Computed properties of Zr2TiN3 (Immm)

The starting structure is that of ZrN (Fm-3m), with 1/3 of the Zr replaced by Ti in one ordered arrangement.

How was it computed?
PBEsol: plane-wave DFT (Quantum ESPRESSO), gave the structure
MACE-MPA-0: machine-learned potential, relaxed for itself

Computing times, on virtual CPUs of a shared server
Method | k-points | One run
PBEsol (Quantum ESPRESSO) | 12×12×12 | 84 s on 8 CPUs
SCAN (VASP) | 12×12×12 | not given
MACE-MPA-0 | n/a | under 1 s on 1 CPU
One run is the wall time to compute the 6-atom cell from scratch, at fixed geometry with those k-points, plus any analysis of its bands, orbitals and charges, which differs between methods.

The density of states is a broadened average over interpolated bands, and can be 20% or more from the value at the Fermi level itself.

Where are the atoms?
The crystal is orthorhombic (Immm). Its primitive cell in POSCAR format:
Zr2TiN3
1.0
-3.1461 0 0
0 4.4615 0
1.573 -2.2308 -4.714
N Ti Zr
3 1 2
Direct
0.6595 0.6595 0.319
0 0 0
0.3405 0.3405 0.681
0 0.5 0
0.3344 0.8344 0.6689
0.6656 0.1656 0.3311

What does the calculation predict?
Property | Method and value
Formation energy (eV/atom) | PBEsol gives −1.916, MACE-MPA-0 gives −1.699
Bulk modulus (GPa) | MACE-MPA-0 gives 247
Density of states within 0.4 eV of E_F (states/eV per atom) | PBEsol gives 0.39

What is known of its stability?
At 0 K, MACE-MPA-0 finds no imaginary vibration in a supercell of 24 atoms.